Relaxed structures: Mn2Ge

Biaxial strain was applied to Mn2Ge in the (0001) plane. Positive strain is tensile. The atoms and the rest of the lattice relaxed, so that the only stress is the imposed one.

Mn2Ge (P63/mmc), spin-polarized, relaxed in PBEsol (VASP):
{"group": "P6_3/mmc", "cell": {"a": 4.112, "c": 4.979}, "sites": [["Ge", "2d", "1/3", "2/3", 0.75], ["Mn", "2a", 0, 0, 0], ["Mn", "2c", "1/3", "2/3", 0.25]]}

Mn2Ge (P63/mmc), spin-polarized, relaxed in WC (GPAW):
{"group": "P6_3/mmc", "cell": {"a": 4.122, "c": 4.991}, "sites": [["Ge", "2d", "1/3", "2/3", 0.75], ["Mn", "2a", 0, 0, 0], ["Mn", "2c", "1/3", "2/3", 0.25]]}

Mn2Ge (P63/mmc), +0.75% biaxial strain in the (0001) plane, spin-polarized, relaxed in PBEsol (VASP):
{"group": "P6_3/mmc", "cell": {"a": 4.142, "c": 4.97}, "sites": [["Ge", "2d", "1/3", "2/3", 0.75], ["Mn", "2a", 0, 0, 0], ["Mn", "2c", "1/3", "2/3", 0.25]]}

Mn2Ge (P63/mmc), +1.5% biaxial strain in the (0001) plane, spin-polarized, relaxed in PBEsol (VASP):
{"group": "P6_3/mmc", "cell": {"a": 4.173, "c": 4.962}, "sites": [["Ge", "2d", "1/3", "2/3", 0.75], ["Mn", "2a", 0, 0, 0], ["Mn", "2c", "1/3", "2/3", 0.25]]}

Mn2Ge (P63/mmc), +2.25% biaxial strain in the (0001) plane, spin-polarized, relaxed in PBEsol (VASP):
{"group": "P6_3/mmc", "cell": {"a": 4.204, "c": 4.954}, "sites": [["Ge", "2d", "1/3", "2/3", 0.75], ["Mn", "2a", 0, 0, 0], ["Mn", "2c", "1/3", "2/3", 0.25]]}

Mn2Ge (P63/mmc), +2.25% biaxial strain in the (0001) plane, spin-polarized, relaxed in WC (GPAW):
{"group": "P6_3/mmc", "cell": {"a": 4.215, "c": 4.959}, "sites": [["Ge", "2d", "1/3", "2/3", 0.75], ["Mn", "2a", 0, 0, 0], ["Mn", "2c", "1/3", "2/3", 0.25]]}

Mn2Ge (P63/mmc), +2.25% biaxial strain in the (0001) plane, other dimensions held, spin-polarized, relaxed in PBEsol (VASP):
{"group": "P6_3/mmc", "cell": {"a": 4.204, "c": 4.979}, "sites": [["Ge", "2d", "1/3", "2/3", 0.75], ["Mn", "2a", 0, 0, 0], ["Mn", "2c", "1/3", "2/3", 0.25]]}
